Computed properties of ZrMo3S5Te3 (P3m1)

The starting structure is that of MoS2 (P6_3/mmc), with 1/4 of the Mo replaced by Zr and 3/8 of the S replaced by Te in one ordered arrangement.

Our DFT code relaxed the cell in r2SCAN+D3(BJ), with our DFT code's soft PAW datasets, plane waves to 500 eV, Gaussian smearing of 0.1 eV. A copy was also relaxed with the hybrid HSE06+D3(BJ) (our DFT code).

Computing times, on virtual CPUs of a shared AMD EPYC server
Method | k-points | One run
r2SCAN+D3(BJ) (our DFT code) | 11×11×1 | 1.9 min on 1 CPU
r2SCAN (our DFT code) | 11×11×1 | 96 s on 1 CPU
rMGGAC (VASP) | 11×11×1 | not given
HSE06+D3(BJ) (our DFT code) | 10×10×1 | 92 s on 8 CPUs
One run is the wall time to compute the 12-atom cell from scratch, at fixed geometry with those k-points, plus any analysis of its bands, orbitals and charges, which differs between methods.

r2SCAN+D3(BJ) tends to overstate a metal's moments. The formation energy's elemental references include the S8 molecule. HSE06+D3(BJ) (our DFT code): In tests on layered crystals, this functional made a layer's own lattice about 1% too small, and put the layers about 3% too close. HSE06+D3(BJ) tends to make a metal's bands too wide and its moments too large, so a GGA is often nearer to measurement. The spins were started parallel, and another order may lie lower.

data_ZrMo3S5Te3
_symmetry_space_group_name_H-M 'P3m1'
_symmetry_Int_Tables_number 156
_cell_length_a 3.346
_cell_length_b 3.346
_cell_length_c 26.201
_cell_angle_alpha 90
_cell_angle_beta 90
_cell_angle_gamma 120
loop_
_atom_site_label
_atom_site_fract_x
_atom_site_fract_y
_atom_site_fract_z
S1 0.6667 0.3333 0.3078
S2 0.3333 0.6667 0.1938
S3 0.3333 0.6667 0.0792
S4 0.6667 0.3333 0.8065
S5 0.3333 0.6667 0.5576
Zr1 0.3333 0.6667 0.8663
Mo1 0.6667 0.3333 0.1365
Mo2 0.3333 0.6667 0.3633
Mo3 0.6667 0.3333 0.6134
Te1 0.6667 0.3333 0.4358
Te2 0.3333 0.6667 0.6858
Te3 0.6667 0.3333 0.954

Method | Formation energy (eV/atom) | Spin moment per atom (μB) | Volume per atom (Å³) | Bulk modulus (GPa)
r2SCAN+D3(BJ) | −0.828 | 0.07 | 21.16 | n/a
HSE06+D3(BJ) | −0.847 | 0.07 | 19.47 | 67

It has no band gap in r2SCAN+D3(BJ), and the states at the Fermi level are mainly Te p and Zr d. It has none in HSE06+D3(BJ) either. rVV10 in our DFT code disagrees on the bulk modulus, giving 47 GPa.

At 0 K, r2SCAN+D3(BJ) finds no imaginary vibration at the zone centre.